Relaxed structures: Au2In2Sb

Superlattices of Au2In2Sb and Au2In2Bi were built with (0001) interfaces. Each has n planes of Sb and then n of Bi, and n was varied. Indices refer to the conventional cell of the ordered crystal (P-3m1). Each stands free: its atoms and lattice relaxed, so the two kinds of layer share one in-plane lattice. The two pure crystals are given unstrained, in the same structure.

Au2In2Sb (P-3m1), relaxed in PBEsol (VASP):
{"group": "P-3m1", "cell": {"a": 4.467, "c": 6.8}, "sites": [["Au", "2d", "1/3", "2/3", 0.2109], ["In", "2d", "1/3", "2/3", 0.6432], ["Sb", "1a", 0, 0, 0]]}

Au4In4BiSb (P-3m1), 1 + 1 superlattice, relaxed in PBEsol (VASP):
{"group": "P-3m1", "cell": {"a": 4.498, "c": 13.651}, "sites": [["Au", "2d", "1/3", "2/3", 0.1164], ["Au", "2d", "1/3", "2/3", 0.6029], ["Bi", "1a", 0, 0, 0], ["In", "2d", "1/3", "2/3", 0.3258], ["In", "2d", "1/3", "2/3", 0.8174], ["Sb", "1b", 0, 0, 0.5]]}

Au4In4BiSb (P-3m1), 2 + 2 superlattice, relaxed in r2SCAN (VASP):
{"group": "P-3m1", "cell": {"a": 4.509, "c": 27.933}, "sites": [["Au", "2d", "1/3", "2/3", 0.1855], ["Au", "2d", "1/3", "2/3", 0.4295], ["Au", "2d", "1/3", "2/3", 0.6759], ["Au", "2d", "1/3", "2/3", 0.932], ["Bi", "2c", 0, 0, 0.1271], ["In", "2d", "1/3", "2/3", 0.0357], ["In", "2d", "1/3", "2/3", 0.2889], ["In", "2d", "1/3", "2/3", 0.5352], ["In", "2d", "1/3", "2/3", 0.7816], ["Sb", "2c", 0, 0, 0.3768]]}

Au4In4BiSb (P-3m1), 2 + 2 superlattice, relaxed in PBEsol (VASP):
{"group": "P-3m1", "cell": {"a": 4.49, "c": 27.413}, "sites": [["Au", "2d", "1/3", "2/3", 0.1848], ["Au", "2d", "1/3", "2/3", 0.4287], ["Au", "2d", "1/3", "2/3", 0.6747], ["Au", "2d", "1/3", "2/3", 0.931], ["Bi", "2c", 0, 0, 0.1272], ["In", "2d", "1/3", "2/3", 0.0359], ["In", "2d", "1/3", "2/3", 0.2894], ["In", "2d", "1/3", "2/3", 0.5353], ["In", "2d", "1/3", "2/3", 0.7816], ["Sb", "2c", 0, 0, 0.3771]]}

Au2In2Bi (P-3m1), relaxed in PBEsol (VASP):
{"group": "P-3m1", "cell": {"a": 4.569, "c": 6.765}, "sites": [["Au", "2d", "1/3", "2/3", 0.2289], ["Bi", "1a", 0, 0, 0], ["In", "2d", "1/3", "2/3", 0.6516]]}
